Computed properties of AgBiTe2 (R3m)

The starting structure is that of CdTe (F-43m), with Cd replaced by equal parts of Ag and Bi in one ordered arrangement.

Method
Structure relaxed by PBEsol in the program GPAW. Also run on that structure: G0W0@HSE06 (VASP).

Computing times, on virtual CPUs of a shared AMD EPYC server
Method | k-points | One run
PBEsol (GPAW) | 8×8×8 | 2.2 min on 2 CPUs
r2SCAN+D3(BJ) (VASP) | 8×8×8 | not given
HSE06 (VASP) | 3×3×3 | not given
G0W0@HSE06 (VASP) | 4×4×4 | not given
evGW@r2SCAN (VASP) | 4×4×4 | not given
RPA@r2SCAN (VASP) | n/a | not given
One run is the wall time to compute the 4-atom cell from scratch, at fixed geometry with those k-points, plus any analysis of its bands, orbitals and charges, which differs between methods. Semilocal runs correct the energies, forces and stresses of HSE06 (VASP) for a coarse k-mesh, and a single run's time leaves them out. The RPA's time for a cell covers about twenty starts of its program, on the primitive cell and several k-meshes, which count as one run.

A machine-learned potential finds that this structure, once disturbed, distorts and gains at least 112 meV per atom. The G0W0@HSE06 k-mesh misses a band edge, which was reached by a step of 0.09 eV along the PBEsol bands. Spin-orbit coupling is left out of the properties listed below, though the crystal holds Bi and Te.

Structure
The crystal is trigonal (R3m). Its primitive cell in extended XYZ format, in Å:
4
Lattice="-4.7688 0 0 2.3844 -4.1299 0 2.3844 1.3766 7.2782" pbc="T T T"
Ag 0 0 0.383
Te 0 -2.753 4.741
Te -2.384 -1.377 0.532
Bi -2.384 -1.377 3.443

Properties
Property | Method and value
Band gap (eV) | PBEsol gives 0.33, G0W0@HSE06 gives 0.86
Formation energy (eV/atom) | PBEsol gives 0.046
Volume per atom (Å³) | PBEsol gives 35.84
Harmonic-mean hole mass (m_e) | PBEsol gives 0.21

In PBEsol the gap is indirect; the valence edge is mainly Te p and Ag d. evGW@r2SCAN tends to overestimate gaps. The self-consistent evGW@r2SCAN in the program VASP gives a band gap of 0.84 eV. The hybrid HSE06 in the program VASP disagrees on the band gap, giving 1.19 eV. OptPBE-vdW in the program VASP disagrees on the volume per atom, giving 39.07 Å³. Local-orbital WC in the program SIESTA has no result, as its relaxation didn't settle in 14 steps. The hybrid MN15 in the program VASP has no result, as it relaxes the crystal to another structure.

Experiment
A sample of this composition has been made, with a cell that fits Fm-3m (Pinsker and Imamov, 1964).

Stability
At 0 K, optPBE-vdW in the program VASP finds no imaginary vibration at the zone centre, though the machine-learned potential PET-MAD-S 1.6 finds it unstable against strain. In PBEsol it is unstable against its elements. The RPA's numerical error is about 5 meV per atom in a crystal with a clear gap and 15 in one without, or at times three times that, so it doesn't resolve smaller differences. In RPA@r2SCAN (VASP), at the PBEsol geometry and so with some strain energy, this crystal's formation energy from the elements is 0.027 eV/atom.